Crystal record: BaCa2PbSe (P4/mmm)

BaCa2PbSe was derived from Ba3PbO (Pm-3m) by replacing 66.7% of the Ba by Ca in an ordered pattern, then replacing O by Se.

Structure relaxed by PBE in the program Quantum ESPRESSO. Also run on that structure: r2SCAN (VASP). Relaxed separately: the machine-learned potential MACE-MPA-0 and RPBE (VASP).

Computing times, on virtual CPUs of a shared server
Method | k-points | One run
PBE (Quantum ESPRESSO) | 8×8×7 | 1.9 min on 4 CPUs
RPBE (VASP) | 8×8×7 | not given
r2SCAN (VASP) | 8×8×7 | not given
MACE-MPA-0 | n/a | under 1 s on 1 CPU
One run is the wall time to compute the 5-atom cell from scratch, at fixed geometry with those k-points, plus any analysis of its bands, orbitals and charges, which differs between methods.

A machine-learned potential finds that this structure, once disturbed, distorts and gains at least 137 meV per atom. The density of states is a broadened average over interpolated bands, and can be 20% or more from the value at the Fermi level itself.

Formation energy (eV/atom): PBE gives −0.900, MACE-MPA-0 gives −0.898, RPBE gives −0.853
Volume per atom (Å³): PBE gives 38.32, MACE-MPA-0 gives 38.67, RPBE gives 40.13
Bulk modulus (GPa): MACE-MPA-0 gives 25, RPBE gives 25
Density of states at E_F (states/eV per atom): PBE gives 0.23, r2SCAN gives 0.15, RPBE gives 0.24
Shear modulus (GPa): MACE-MPA-0 gives 14, RPBE gives 15
Highest phonon at Γ (cm⁻¹): PBE gives 271, MACE-MPA-0 gives 214

It has no band gap in PBE, and the states at the Fermi level are mainly Ca d and Pb p.

At 0 K, PBE finds it unstable, with imaginary vibration at the zone centre (down to 69i cm⁻¹).

data_BaCa2PbSe
_symmetry_space_group_name_H-M 'P4/mmm'
_symmetry_Int_Tables_number 123
_cell_length_a 5.578
_cell_length_b 5.578
_cell_length_c 6.158
_cell_angle_alpha 90
_cell_angle_beta 90
_cell_angle_gamma 90
loop_
_atom_site_label
_atom_site_fract_x
_atom_site_fract_y
_atom_site_fract_z
Se1 0.5 0.5 0.5
Ca1 0 0.5 0.5
Ba1 0.5 0.5 0
Pb1 0 0 0